Relaxed structures: Ag2Ge3

In Ag2Ge3, every Ge atom was replaced by Si, Sn or Pb. Each began in the structure of Ag2Ge3, and the atoms and the lattice relaxed within its symmetry.

Ag2Si3 (P63/mmc), held on the lattice of Ag2Ge3, relaxed in PBEsol:
{"group": "P6_3/mmc", "cell": {"a": 4.148, "c": 13.091}, "sites": [["Ag", "4f", "1/3", "2/3", 0.1462], ["Si", "2b", 0, 0, 0.25], ["Si", "4f", "1/3", "2/3", 0.5497]]}
